Relaxed structures: CuAsS

Films of CuAsS with (010) faces were cut to different thicknesses. Each has the bulk's composition, and bare surfaces. The in-plane lattice was held at the bulk's, and all atoms relaxed.

CuAsS (Pnma), relaxed in RPBE (SIESTA):
{"group": "Pnma", "cell": {"a": 11.644, "b": 3.927, "c": 5.601}, "sites": [["As", "4c", 0.014, 0.75, 0.6499], ["Cu", "4c", 0.1781, 0.75, 0.9438], ["S", "4c", 0.1679, 0.25, 0.1727]]}

The (010) surface of CuAsS (Pnma), 3.8 Å film, relaxed in PBEsol (Quantum ESPRESSO):
12
Lattice="5.3587 0 0 0 11.2584 0 0 0 14.8794" pbc="T T F"
S 3.422 4.016 6.386
S 4.616 9.645 6.386
As 3.357 0.254 6.487
As 4.681 5.883 6.487
Cu 4.504 2.275 7.172
Cu 3.534 7.904 7.172
Cu 1.825 3.354 7.707
Cu 0.855 8.983 7.707
As 0.678 5.376 8.392
As 2.001 11.005 8.392
S 0.743 1.614 8.494
S 1.936 7.243 8.494

The (010) surface of CuAsS (Pnma), 3.8 Å film, relaxed in RPBE (SIESTA):
12
Lattice="5.6011 0 0 0 11.6447 0 0 0 14.8794" pbc="T T F"
S 3.758 4.045 6.241
S 4.644 9.867 6.241
As 3.532 0.256 6.527
As 4.869 6.078 6.527
Cu 4.914 2.351 7.216
Cu 3.488 8.174 7.216
Cu 2.113 3.471 7.663
Cu 0.688 9.293 7.663
As 0.732 5.567 8.352
As 2.069 11.389 8.352
S 0.957 1.778 8.639
S 1.843 7.6 8.639

The (010) surface of CuAsS (Pnma), 5.6 Å film, relaxed in PBEsol (Quantum ESPRESSO):
18
Lattice="5.3587 0 0 0 11.2584 0 0 0 16.7587" pbc="T T F"
S 3.532 3.901 6.35
S 4.506 9.53 6.35
As 3.506 0.143 7.074
Cu 4.655 2.232 7.079
As 4.532 5.772 7.074
Cu 3.383 7.861 7.079
S 0.992 1.786 8.379
Cu 2.653 3.239 8.379
As 1.171 5.176 8.379
S 1.687 7.415 8.379
Cu 0.026 8.868 8.379
As 1.508 10.805 8.379
As 3.506 0.143 9.684
Cu 4.655 2.232 9.68
As 4.532 5.772 9.684
Cu 3.383 7.861 9.68
S 3.532 3.901 10.409
S 4.506 9.53 10.409

The (010) surface of CuAsS (Pnma), 5.6 Å film, relaxed in RPBE (SIESTA):
18
Lattice="5.6011 0 0 0 11.6447 0 0 0 16.7587" pbc="T T F"
S 3.707 4.021 6.294
S 4.695 9.843 6.294
Cu 4.953 2.332 7.018
Cu 3.449 8.154 7.018
As 3.699 0.132 7.05
As 4.703 5.954 7.05
S 1.083 1.85 8.379
Cu 2.827 3.332 8.379
As 1.169 5.382 8.379
S 1.718 7.672 8.379
Cu 5.574 9.155 8.379
As 1.632 11.205 8.379
As 3.699 0.132 9.709
Cu 4.953 2.332 9.741
As 4.703 5.954 9.709
Cu 3.449 8.154 9.741
S 3.707 4.021 10.464
S 4.695 9.843 10.464

The (010) surface of CuAsS (Pnma), 7.5 Å film, relaxed in PBEsol (Quantum ESPRESSO):
24
Lattice="5.3587 0 0 0 11.2584 0 0 0 18.6381" pbc="T T F"
As 3.353 0.152 6.351
S 3.379 3.934 6.44
As 4.685 5.781 6.351
S 4.659 9.563 6.44
Cu 4.469 2.142 7.096
Cu 3.569 7.771 7.096
S 0.917 1.87 8.302
As 0.75 5.431 8.281
S 1.762 7.5 8.302
As 1.929 11.06 8.281
Cu 2.397 3.678 8.438
Cu 0.282 9.307 8.438
Cu 5.077 1.951 10.2
Cu 2.961 7.581 10.2
S 3.597 3.759 10.337
S 4.441 9.388 10.337
As 3.43 0.198 10.357
As 4.608 5.828 10.357
Cu 1.79 3.488 11.542
Cu 0.889 9.117 11.542
S 0.7 1.696 12.198
S 1.979 7.325 12.198
As 0.674 5.477 12.287
As 2.005 11.106 12.287

The (010) surface of CuAsS (Pnma), 7.5 Å film, relaxed in RPBE (SIESTA):
24
Lattice="5.6011 0 0 0 11.6447 0 0 0 18.6381" pbc="T T F"
As 3.501 0.159 6.255
S 3.581 4.083 6.296
As 4.901 5.981 6.255
S 4.82 9.906 6.296
Cu 4.737 2.236 6.997
Cu 3.665 8.058 6.997
As 0.782 5.647 8.242
As 2.019 11.469 8.242
S 0.994 1.944 8.287
S 1.807 7.767 8.287
Cu 2.568 3.827 8.363
Cu 0.233 9.65 8.363
Cu 5.368 1.995 10.275
Cu 3.033 7.817 10.275
As 3.582 0.175 10.396
S 3.794 3.878 10.351
As 4.819 5.998 10.396
S 4.607 9.7 10.351
Cu 1.936 3.587 11.641
Cu 0.864 9.409 11.641
S 0.781 1.739 12.342
S 2.02 7.561 12.342
As 0.701 5.664 12.383
As 2.1 11.486 12.383
